Relaxed structures: AuAgAl

Shear strain was applied to AuAgAl between [0001] and [11-20]. The strain is the decrease of the right angle between them, in hundredths of a radian. Only the atoms relaxed in the strained cells.

AuAgAl (R3m), relaxed in PBEsol (VASP):
{"group": "R3m", "cell": {"a": 2.966, "c": 19.377}, "sites": [["Ag", "3a", 0, 0, 0.0046], ["Al", "3a", 0, 0, 0.7791], ["Au", "3a", 0, 0, 0.2162]]}

AuAgAl (R3m), relaxed in PBE (SIESTA):
{"group": "R3m", "cell": {"a": 3.011, "c": 19.87}, "sites": [["Ag", "3a", 0, 0, 0.0043], ["Al", "3a", 0, 0, 0.7792], ["Au", "3a", 0, 0, 0.2165]]}

AuAgAl (R3m), +1.2% shear strain between [0001] and [11-20], relaxed in PBEsol (VASP):
3
Lattice="0.0089 1.4832 -2.569 0.0178 2.9665 0 6.4502 -1.4445 -0.8563" pbc="T T T"
Ag 0.099 1.488 -2.569
Au 4.199 1.502 -2.568
Al 2.188 1.499 -0.857

AuAgAl (R3m), +1.2% shear strain between [0001] and [11-20], relaxed in PBE (SIESTA):
3
Lattice="0.0091 1.5057 -2.6079 0.0183 3.0113 0 6.6137 -1.4664 -0.8693" pbc="T T T"
Ag 0.095 1.509 -2.608
Au 4.31 1.527 -2.607
Al 2.246 1.521 -0.87

AuAgAl (R3m), +2.4% shear strain between [0001] and [11-20], relaxed in PBEsol (VASP):
3
Lattice="0.0178 1.4832 -2.569 0.0356 2.9665 0 6.4413 -1.4058 -0.8563" pbc="T T T"
Ag 0.108 1.491 -2.57
Au 4.207 1.522 -2.567
Al 2.197 1.514 -0.857

AuAgAl (R3m), +2.4% shear strain between [0001] and [11-20], relaxed in PBE (SIESTA):
3
Lattice="0.0183 1.5057 -2.6079 0.0365 3.0113 0 6.6046 -1.427 -0.8693" pbc="T T T"
Ag 0.104 1.51 -2.608
Au 4.319 1.548 -2.605
Al 2.255 1.537 -0.871

AuAgAl (R3m), +3.6% shear strain between [0001] and [11-20], relaxed in PBEsol (VASP):
3
Lattice="0.0267 1.4832 -2.569 0.0534 2.9665 0 6.4324 -1.367 -0.8563" pbc="T T T"
Ag 0.117 1.495 -2.571
Au 4.216 1.542 -2.564
Al 2.206 1.529 -0.859

AuAgAl (R3m), +3.6% shear strain between [0001] and [11-20], relaxed in PBE (SIESTA):
3
Lattice="0.0274 1.5057 -2.6079 0.0548 3.0113 0 6.5955 -1.3877 -0.8693" pbc="T T T"
Ag 0.113 1.513 -2.609
Au 4.328 1.568 -2.603
Al 2.264 1.553 -0.873
